Relaxed structures: Ga2PAs

Biaxial strain was applied to Ga2PAs in the (0001) plane. Positive strain is tensile. Indices refer to the conventional cell of the ordered crystal (R3m). On the cubic axes of the simpler crystal in which P and As aren't told apart, (0001) is of the type {111}. The atoms and the rest of the lattice relaxed, so that the only stress is the imposed one.

Ga2PAs (R3m), relaxed in MS0 (VASP):
{"group": "R3m", "cell": {"a": 3.927, "c": 19.387}, "sites": [["As", "3a", 0, 0, 0.3781], ["Ga", "3a", 0, 0, 0.5044], ["Ga", "3a", 0, 0, 0.9995], ["P", "3a", 0, 0, 0.878]]}

Ga2PAs (R3m), -0.5% biaxial strain in the (0001) plane, relaxed in r2SCAN (VASP):
{"group": "R3m", "cell": {"a": 3.909, "c": 19.3}, "sites": [["As", "3a", 0, 0, 0.6222], ["Ga", "3a", 0, 0, 0.0002], ["Ga", "3a", 0, 0, 0.4952], ["P", "3a", 0, 0, 0.1224]]}

Ga2PAs (R3m), -0.5% biaxial strain in the (0001) plane, relaxed in PBEsol (Quantum ESPRESSO):
{"group": "R3m", "cell": {"a": 3.903, "c": 19.273}, "sites": [["As", "3a", 0, 0, 0.3779], ["Ga", "3a", 0, 0, 0.5049], ["Ga", "3a", 0, 0, 0.9996], ["P", "3a", 0, 0, 0.8775]]}

Ga2PAs (R3m), -0.5% biaxial strain in the (0001) plane, relaxed in MS0 (VASP):
{"group": "R3m", "cell": {"a": 3.907, "c": 19.422}, "sites": [["As", "3a", 0, 0, 0.3783], ["Ga", "3a", 0, 0, 0.5043], ["Ga", "3a", 0, 0, 0.9993], ["P", "3a", 0, 0, 0.8781]]}

Ga2PAs (R3m), +0.5% biaxial strain in the (0001) plane, relaxed in r2SCAN (VASP):
{"group": "R3m", "cell": {"a": 3.948, "c": 19.216}, "sites": [["As", "3a", 0, 0, 0.6225], ["Ga", "3a", 0, 0, 0.495], ["Ga", "3a", 0, 0, 0.9998], ["P", "3a", 0, 0, 0.1227]]}

Ga2PAs (R3m), +0.5% biaxial strain in the (0001) plane, relaxed in PBEsol (Quantum ESPRESSO):
{"group": "R3m", "cell": {"a": 3.942, "c": 19.185}, "sites": [["As", "3a", 0, 0, 0.3775], ["Ga", "3a", 0, 0, 0], ["Ga", "3a", 0, 0, 0.5052], ["P", "3a", 0, 0, 0.8772]]}

Ga2PAs (R3m), +0.5% biaxial strain in the (0001) plane, relaxed in MS0 (VASP):
{"group": "R3m", "cell": {"a": 3.946, "c": 19.352}, "sites": [["As", "3a", 0, 0, 0.622], ["Ga", "3a", 0, 0, 0.0004], ["Ga", "3a", 0, 0, 0.4955], ["P", "3a", 0, 0, 0.1221]]}

Ga2PAs (R3m), +1% biaxial strain in the (0001) plane, relaxed in r2SCAN (VASP):
{"group": "R3m", "cell": {"a": 3.968, "c": 19.177}, "sites": [["As", "3a", 0, 0, 0.3773], ["Ga", "3a", 0, 0, 0.0003], ["Ga", "3a", 0, 0, 0.5052], ["P", "3a", 0, 0, 0.8772]]}

Ga2PAs (R3m), +1% biaxial strain in the (0001) plane, relaxed in MS0 (VASP):
{"group": "R3m", "cell": {"a": 3.966, "c": 19.275}, "sites": [["As", "3a", 0, 0, 0.3776], ["Ga", "3a", 0, 0, 0.0002], ["Ga", "3a", 0, 0, 0.5044], ["P", "3a", 0, 0, 0.8778]]}

Ga2PAs (R3m), +1% biaxial strain in the (0001) plane, other dimensions held, relaxed in r2SCAN (VASP):
{"group": "R3m", "cell": {"a": 3.968, "c": 19.257}, "sites": [["As", "3a", 0, 0, 0.3774], ["Ga", "3a", 0, 0, 0.0003], ["Ga", "3a", 0, 0, 0.5051], ["P", "3a", 0, 0, 0.8773]]}

Ga2PAs (R3m), +1% biaxial strain in the (0001) plane, other dimensions held, relaxed in PBEsol (Quantum ESPRESSO):
{"group": "R3m", "cell": {"a": 3.962, "c": 19.228}, "sites": [["As", "3a", 0, 0, 0.6226], ["Ga", "3a", 0, 0, 0.4947], ["Ga", "3a", 0, 0, 0.9999], ["P", "3a", 0, 0, 0.1228]]}

Ga2PAs (R3m), +1% biaxial strain in the (0001) plane, other dimensions held, relaxed in MS0 (VASP):
{"group": "R3m", "cell": {"a": 3.966, "c": 19.386}, "sites": [["As", "3a", 0, 0, 0.3778], ["Ga", "3a", 0, 0, 0.5043], ["Ga", "3a", 0, 0, 0.9999], ["P", "3a", 0, 0, 0.8779]]}
